Relaxed structures: Pt9AlSn2

In Pt9AlSn2, one Pt atom in 36 (site 3 of 4) was replaced by Co, Ni or Zn. All runs used one cell of 48 atoms, in which the atoms and the lattice relaxed.

Pt9AlSn2 (P4/mmm), relaxed in HSE06:
{"group": "P4/mmm", "cell": {"a": 3.975, "c": 11.887}, "sites": [["Al", "1c", 0.5, 0.5, 0], ["Pt", "1a", 0, 0, 0], ["Pt", "2e", 0, 0.5, 0.5], ["Pt", "2g", 0, 0, 0.3295], ["Pt", "4i", 0, 0.5, 0.1572], ["Sn", "2h", 0.5, 0.5, 0.3279]]}

Co substituting for Pt (site 3 of 4) in Pt9AlSn2 (P4/mmm), 1 in 36, spin-polarized, relaxed in r2SCAN:
{"group": "I4mm", "cell": {"a": 7.952, "c": 23.858}, "sites": [["Al", "8c", 0.2488, 0.2488, 0], ["Co", "2a", 0, 0, 0.1645], ["Pt", "2a", 0, 0, 0.0011], ["Pt", "2a", 0, 0, 0.3338], ["Pt", "2a", 0, 0, 0.5005], ["Pt", "2a", 0, 0, 0.6653], ["Pt", "2a", 0, 0, 0.8343], ["Pt", "4b", 0, 0.5, 0.0003], ["Pt", "4b", 0, 0.5, 0.165], ["Pt", "4b", 0, 0.5, 0.3352], ["Pt", "8d", 0, 0.2473, 0.247], ["Pt", "8d", 0, 0.248, 0.0812], ["Pt", "8d", 0, 0.2491, 0.9211], ["Pt", "8d", 0, 0.2498, 0.4219], ["Pt", "8d", 0, 0.2507, 0.5787], ["Pt", "8d", 0, 0.2514, 0.7502], ["Sn", "8c", 0.2491, 0.2491, 0.3359], ["Sn", "8c", 0.2498, 0.2498, 0.6639]]}

Co substituting for Pt (site 3 of 4) in Pt9AlSn2 (P4/mmm), 1 in 36, spin-polarized, relaxed in PBEsol:
{"group": "I4mm", "cell": {"a": 7.906, "c": 23.772}, "sites": [["Al", "8c", 0.2497, 0.2497, 0.0003], ["Co", "2a", 0, 0, 0.1649], ["Pt", "2a", 0, 0, 0.0006], ["Pt", "2a", 0, 0, 0.3344], ["Pt", "2a", 0, 0, 0.5005], ["Pt", "2a", 0, 0, 0.6651], ["Pt", "2a", 0, 0, 0.8344], ["Pt", "4b", 0, 0.5, 0.0004], ["Pt", "4b", 0, 0.5, 0.1649], ["Pt", "4b", 0, 0.5, 0.335], ["Pt", "8d", 0, 0.2475, 0.248], ["Pt", "8d", 0, 0.2481, 0.0804], ["Pt", "8d", 0, 0.2496, 0.9211], ["Pt", "8d", 0, 0.2499, 0.4216], ["Pt", "8d", 0, 0.2504, 0.5792], ["Pt", "8d", 0, 0.2508, 0.7497], ["Sn", "8c", 0.2463, 0.2463, 0.164], ["Sn", "8c", 0.2496, 0.2496, 0.3356]]}

Ni substituting for Pt (site 3 of 4) in Pt9AlSn2 (P4/mmm), 1 in 36, relaxed in r2SCAN:
{"group": "I4mm", "cell": {"a": 7.947, "c": 23.847}, "sites": [["Al", "8c", 0.2497, 0.2497, 0.0003], ["Ni", "2a", 0, 0, 0.1649], ["Pt", "2a", 0, 0, 0.0007], ["Pt", "2a", 0, 0, 0.3343], ["Pt", "2a", 0, 0, 0.5003], ["Pt", "2a", 0, 0, 0.665], ["Pt", "2a", 0, 0, 0.835], ["Pt", "4b", 0, 0.5, 0.0004], ["Pt", "4b", 0, 0.5, 0.1649], ["Pt", "4b", 0, 0.5, 0.3349], ["Pt", "8d", 0, 0.2473, 0.2478], ["Pt", "8d", 0, 0.2478, 0.0803], ["Pt", "8d", 0, 0.2498, 0.9214], ["Pt", "8d", 0, 0.25, 0.4216], ["Pt", "8d", 0, 0.2504, 0.5788], ["Pt", "8d", 0, 0.2506, 0.7499], ["Sn", "8c", 0.2471, 0.2471, 0.1639], ["Sn", "8c", 0.2495, 0.2495, 0.3357]]}

Ni substituting for Pt (site 3 of 4) in Pt9AlSn2 (P4/mmm), 1 in 36, relaxed in PBEsol:
{"group": "I4mm", "cell": {"a": 7.91, "c": 23.749}, "sites": [["Al", "8c", 0.2499, 0.2499, 0.0003], ["Ni", "2a", 0, 0, 0.165], ["Pt", "2a", 0, 0, 0.0006], ["Pt", "2a", 0, 0, 0.3344], ["Pt", "2a", 0, 0, 0.5003], ["Pt", "2a", 0, 0, 0.6651], ["Pt", "2a", 0, 0, 0.8349], ["Pt", "4b", 0, 0.5, 0.0004], ["Pt", "4b", 0, 0.5, 0.1649], ["Pt", "4b", 0, 0.5, 0.3349], ["Pt", "8d", 0, 0.2475, 0.2481], ["Pt", "8d", 0, 0.248, 0.0802], ["Pt", "8d", 0, 0.2499, 0.9212], ["Pt", "8d", 0, 0.2499, 0.4214], ["Pt", "8d", 0, 0.2503, 0.5791], ["Pt", "8d", 0, 0.2506, 0.7498], ["Sn", "8c", 0.2466, 0.2466, 0.164], ["Sn", "8c", 0.2496, 0.2496, 0.3356]]}

Zn substituting for Pt (site 3 of 4) in Pt9AlSn2 (P4/mmm), 1 in 36, relaxed in r2SCAN:
{"group": "I4mm", "cell": {"a": 7.977, "c": 23.793}, "sites": [["Al", "8c", 0.2482, 0.2482, 0.9997], ["Pt", "2a", 0, 0, 0.0016], ["Pt", "2a", 0, 0, 0.3331], ["Pt", "2a", 0, 0, 0.5], ["Pt", "2a", 0, 0, 0.6656], ["Pt", "2a", 0, 0, 0.8349], ["Pt", "4b", 0, 0.5, 0.0002], ["Pt", "4b", 0, 0.5, 0.165], ["Pt", "4b", 0, 0.5, 0.3353], ["Pt", "8d", 0, 0.2471, 0.2461], ["Pt", "8d", 0, 0.2479, 0.082], ["Pt", "8d", 0, 0.2491, 0.9211], ["Pt", "8d", 0, 0.2499, 0.4218], ["Pt", "8d", 0, 0.251, 0.5781], ["Pt", "8d", 0, 0.2518, 0.751], ["Sn", "8c", 0.244, 0.244, 0.664], ["Sn", "8c", 0.2486, 0.2486, 0.3362], ["Zn", "2a", 0, 0, 0.1642]]}

Zn substituting for Pt (site 3 of 4) in Pt9AlSn2 (P4/mmm), 1 in 36, relaxed in PBEsol:
{"group": "I4mm", "cell": {"a": 7.939, "c": 23.696}, "sites": [["Al", "8c", 0.2484, 0.2484, 0.9998], ["Pt", "2a", 0, 0, 0.0014], ["Pt", "2a", 0, 0, 0.3332], ["Pt", "2a", 0, 0, 0.5], ["Pt", "2a", 0, 0, 0.6656], ["Pt", "2a", 0, 0, 0.8348], ["Pt", "4b", 0, 0.5, 0.0002], ["Pt", "4b", 0, 0.5, 0.1651], ["Pt", "4b", 0, 0.5, 0.3353], ["Pt", "8d", 0, 0.2474, 0.2465], ["Pt", "8d", 0, 0.2482, 0.0818], ["Pt", "8d", 0, 0.2492, 0.921], ["Pt", "8d", 0, 0.2498, 0.4216], ["Pt", "8d", 0, 0.2509, 0.5783], ["Pt", "8d", 0, 0.2517, 0.7509], ["Sn", "8c", 0.2446, 0.2446, 0.664], ["Sn", "8c", 0.2486, 0.2486, 0.3361], ["Zn", "2a", 0, 0, 0.1642]]}

Zn substituting for Pt (site 3 of 4) in Pt9AlSn2 (P4/mmm), 1 in 36, relaxed in HSE06:
{"group": "I4mm", "cell": {"a": 7.959, "c": 23.724}, "sites": [["Al", "8c", 0.2473, 0.2473, 0.9997], ["Pt", "2a", 0, 0, 0.0016], ["Pt", "2a", 0, 0, 0.3336], ["Pt", "2a", 0, 0, 0.5], ["Pt", "2a", 0, 0, 0.6651], ["Pt", "2a", 0, 0, 0.8344], ["Pt", "4b", 0, 0.5, 0.0002], ["Pt", "4b", 0, 0.5, 0.165], ["Pt", "4b", 0, 0.5, 0.3353], ["Pt", "8d", 0, 0.2475, 0.2465], ["Pt", "8d", 0, 0.2477, 0.0824], ["Pt", "8d", 0, 0.2487, 0.9207], ["Pt", "8d", 0, 0.2503, 0.4219], ["Pt", "8d", 0, 0.2514, 0.578], ["Pt", "8d", 0, 0.2517, 0.7506], ["Sn", "8c", 0.2435, 0.2435, 0.664], ["Sn", "8c", 0.2487, 0.2487, 0.3362], ["Zn", "2a", 0, 0, 0.1646]]}
